Relaxed structures: In2Ga3P5

Films of In2Ga3P5 with (100) faces were cut to different thicknesses. Each has the bulk's composition, and bare surfaces. Indices refer to the conventional cell of the ordered crystal (I-4m2). The in-plane lattice was held at the bulk's, and all atoms relaxed.

In2Ga3P5 (I-4m2), relaxed in HSE06:
{"group": "I-4m2", "cell": {"a": 3.979, "c": 28.33}, "sites": [["Ga", "2b", 0, 0, 0.5], ["Ga", "4e", 0, 0, 0.094], ["In", "4e", 0, 0, 0.3045], ["P", "2c", 0, 0.5, 0.25], ["P", "4f", 0, 0.5, 0.047], ["P", "4f", 0, 0.5, 0.6405]]}

The (100) surface of In2Ga3P5 (I-4m2), 4.0 Å film, relaxed in HSE06:
20
Lattice="28.3475 0 0 0 3.9785 0 0 0 14.981" pbc="T T F"
P 6.936 0 6.136
P 23.939 0 6.06
P 18.156 0 6.198
P 1.265 0 6.505
P 12.452 0 6.617
Ga 17.193 1.989 7.015
In 5.822 1.989 7.124
In 22.906 1.989 7.132
Ga 0.249 1.989 7.222
Ga 25.733 0 7.481
Ga 11.559 1.989 7.5
In 8.732 0 7.849
Ga 14.423 0 7.759
In 19.996 0 7.857
Ga 3.019 0 7.966
P 26.626 1.989 8.364
P 15.439 1.989 8.476
P 3.982 1.989 8.783
P 21.11 1.989 8.845
P 9.765 1.989 8.921

The (100) surface of In2Ga3P5 (I-4m2), 4.0 Å film, relaxed in PBEsol:
20
Lattice="28.1923 0 0 0 3.9622 0 0 0 14.981" pbc="T T F"
P 6.892 0 6.11
P 23.811 0 6.067
P 18.05 0 6.19
P 1.25 0 6.491
P 12.384 0 6.586
Ga 17.101 1.981 7.033
In 5.794 1.981 7.135
Ga 0.248 1.981 7.235
In 22.787 1.981 7.163
Ga 25.597 0 7.494
Ga 11.501 1.981 7.487
Ga 14.344 0 7.746
In 8.691 0 7.818
In 19.89 0 7.846
Ga 3.005 0 7.948
P 26.48 1.981 8.395
P 15.346 1.981 8.49
P 3.954 1.981 8.791
P 9.715 1.981 8.914
P 20.988 1.981 8.871

The (100) surface of In2Ga3P5 (I-4m2), 4.0 Å film, relaxed in r2SCAN:
20
Lattice="28.3233 0 0 0 3.9734 0 0 0 14.981" pbc="T T F"
P 6.928 0 6.109
P 23.907 0 6.065
P 18.15 0 6.196
P 1.267 0 6.531
P 12.433 0 6.637
Ga 17.191 1.987 7.011
In 5.82 1.987 7.115
Ga 0.254 1.987 7.236
In 22.881 1.987 7.152
Ga 25.705 0 7.469
Ga 11.543 1.987 7.512
Ga 14.416 0 7.745
In 8.719 0 7.829
In 19.981 0 7.866
Ga 3.029 0 7.97
P 26.595 1.987 8.344
P 15.429 1.987 8.45
P 3.988 1.987 8.785
P 9.746 1.987 8.916
P 21.089 1.987 8.872

The (100) surface of In2Ga3P5 (I-4m2), 5.9 Å film, relaxed in HSE06:
30
Lattice="28.3475 0 0 0 3.9785 0 0 0 16.9621" pbc="T T F"
P 7.116 0 6.18
P 18.156 0 6.244
P 24.381 0 6.306
P 1.354 0 6.358
P 12.82 0 6.357
In 5.752 1.989 6.755
Ga 17.049 1.989 6.846
In 22.986 1.989 6.79
Ga 0.212 1.989 6.883
Ga 11.677 1.989 6.884
Ga 2.505 0 8.481
In 8.338 0 8.481
Ga 13.967 0 8.481
In 19.486 0 8.481
Ga 25.44 0 8.481
P 3.87 1.989 8.481
P 9.937 1.989 8.481
P 15.336 1.989 8.481
P 21.077 1.989 8.481
P 26.814 1.989 8.481
Ga 0.212 1.989 10.079
Ga 11.677 1.989 10.078
Ga 17.049 1.989 10.116
In 5.752 1.989 10.208
In 22.986 1.989 10.172
P 1.354 0 10.604
P 12.82 0 10.605
P 18.156 0 10.718
P 24.381 0 10.656
P 7.116 0 10.782

The (100) surface of In2Ga3P5 (I-4m2), 5.9 Å film, relaxed in PBEsol:
30
Lattice="28.1923 0 0 0 3.9622 0 0 0 16.9621" pbc="T T F"
P 7.088 0 6.17
P 18.056 0 6.236
P 24.271 0 6.302
P 1.361 0 6.35
P 12.758 0 6.352
In 5.722 1.981 6.772
In 22.869 1.981 6.81
Ga 0.222 1.981 6.897
Ga 11.617 1.981 6.899
Ga 16.955 1.981 6.863
Ga 2.47 0 8.481
In 8.27 0 8.481
Ga 13.868 0 8.481
In 19.353 0 8.481
Ga 25.292 0 8.481
P 3.832 1.981 8.481
P 9.872 1.981 8.481
P 15.235 1.981 8.481
P 20.948 1.981 8.481
P 26.664 1.981 8.481
Ga 0.222 1.981 10.065
Ga 11.617 1.981 10.063
Ga 16.955 1.981 10.099
In 5.722 1.981 10.19
In 22.869 1.981 10.153
P 1.361 0 10.612
P 12.758 0 10.611
P 18.056 0 10.727
P 24.271 0 10.66
P 7.088 0 10.793

The (100) surface of In2Ga3P5 (I-4m2), 5.9 Å film, relaxed in r2SCAN:
30
Lattice="28.3233 0 0 0 3.9734 0 0 0 16.9621" pbc="T T F"
P 7.115 0 6.174
P 18.125 0 6.24
P 24.377 0 6.308
P 1.351 0 6.359
P 12.813 0 6.359
In 5.744 1.987 6.752
Ga 17.026 1.987 6.847
In 22.972 1.987 6.791
Ga 0.214 1.987 6.884
Ga 11.674 1.987 6.886
Ga 2.495 0 8.481
In 8.331 0 8.481
Ga 13.953 0 8.481
In 19.456 0 8.481
Ga 25.425 0 8.481
P 3.857 1.987 8.481
P 9.938 1.987 8.481
P 15.318 1.987 8.481
P 21.055 1.987 8.481
P 26.797 1.987 8.481
Ga 0.214 1.987 10.078
Ga 11.674 1.987 10.076
Ga 17.026 1.987 10.115
In 5.744 1.987 10.21
In 22.972 1.987 10.172
P 1.351 0 10.603
P 12.813 0 10.603
P 18.125 0 10.722
P 24.377 0 10.654
P 7.115 0 10.788

The (100) surface of In2Ga3P5 (I-4m2), 7.9 Å film, relaxed in HSE06:
40
Lattice="28.3475 0 0 0 3.9785 0 0 0 18.9431" pbc="T T F"
P 18.056 0 6.103
P 7.117 0 6.225
P 24.458 0 6.206
P 1.425 0 6.416
P 12.754 0 6.414
Ga 17.028 1.989 6.845
In 23.11 1.989 6.819
In 5.815 1.989 6.947
Ga 0.318 1.989 7.011
Ga 11.679 1.989 7.073
In 19.577 0 8.157
Ga 25.555 0 8.305
In 8.42 0 8.415
Ga 14.042 0 8.404
P 21.132 1.989 8.353
Ga 2.617 0 8.466
P 15.385 1.989 8.506
P 26.888 1.989 8.513
P 3.948 1.989 8.618
P 9.976 1.989 8.661
P 18.122 0 10.325
P 24.15 0 10.282
P 1.211 0 10.437
P 12.715 0 10.43
Ga 16.791 1.989 10.477
In 22.593 1.989 10.528
Ga 28.216 1.989 10.539
P 6.958 0 10.591
Ga 11.381 1.989 10.638
In 5.403 1.989 10.786
Ga 14.492 0 11.932
Ga 25.853 0 11.87
In 19.989 0 11.996
Ga 2.854 0 12.098
In 8.937 0 12.124
P 15.599 1.989 12.527
P 26.928 1.989 12.529
P 10.284 1.989 12.737
P 21.29 1.989 12.718
P 3.882 1.989 12.84

The (100) surface of In2Ga3P5 (I-4m2), 7.9 Å film, relaxed in PBEsol:
40
Lattice="28.1923 0 0 0 3.9622 0 0 0 18.9431" pbc="T T F"
P 17.942 0 6.067
P 24.36 0 6.192
P 7.087 0 6.251
P 1.449 0 6.436
P 12.67 0 6.417
Ga 16.928 1.981 6.839
In 23.009 1.981 6.828
Ga 0.342 1.981 7.045
In 5.79 1.981 7.005
Ga 11.606 1.981 7.105
In 19.453 0 8.123
Ga 25.421 0 8.301
P 21.006 1.981 8.321
Ga 13.952 0 8.402
Ga 2.596 0 8.502
In 8.357 0 8.455
P 15.286 1.981 8.491
P 26.744 1.981 8.519
P 3.916 1.981 8.661
P 9.913 1.981 8.693
P 18.012 0 10.282
P 24.009 0 10.25
P 12.648 0 10.424
Ga 16.692 1.981 10.441
P 1.19 0 10.452
In 22.453 1.981 10.488
Ga 28.048 1.981 10.541
P 6.91 0 10.622
Ga 11.325 1.981 10.642
In 5.356 1.981 10.82
Ga 25.702 0 11.839
Ga 14.439 0 11.898
In 19.886 0 11.938
Ga 2.832 0 12.104
In 8.913 0 12.115
P 15.545 1.981 12.507
P 26.766 1.981 12.526
P 21.183 1.981 12.692
P 10.264 1.981 12.751
P 3.846 1.981 12.876

The (100) surface of In2Ga3P5 (I-4m2), 7.9 Å film, relaxed in r2SCAN:
40
Lattice="28.3233 0 0 0 3.9734 0 0 0 18.9431" pbc="T T F"
P 18.016 0 6.084
P 7.116 0 6.236
P 24.467 0 6.202
P 1.434 0 6.433
P 12.735 0 6.424
Ga 16.998 1.987 6.832
In 23.108 1.987 6.808
Ga 0.327 1.987 7.018
In 5.807 1.987 6.962
Ga 11.664 1.987 7.082
In 19.549 0 8.134
Ga 25.545 0 8.304
P 21.111 1.987 8.325
In 8.408 0 8.436
Ga 14.027 0 8.406
Ga 2.611 0 8.486
P 15.365 1.987 8.494
P 26.874 1.987 8.51
P 3.936 1.987 8.635
P 9.973 1.987 8.674
P 18.098 0 10.308
P 24.134 0 10.27
P 1.203 0 10.449
P 12.712 0 10.433
Ga 16.773 1.987 10.457
In 22.569 1.987 10.507
Ga 28.189 1.987 10.537
P 6.95 0 10.618
Ga 11.383 1.987 10.639
In 5.388 1.987 10.809
Ga 14.489 0 11.925
Ga 25.826 0 11.861
In 19.969 0 11.981
Ga 2.836 0 12.112
In 8.946 0 12.135
P 15.596 1.987 12.511
P 26.897 1.987 12.519
P 10.306 1.987 12.742
P 21.277 1.987 12.707
P 3.855 1.987 12.859
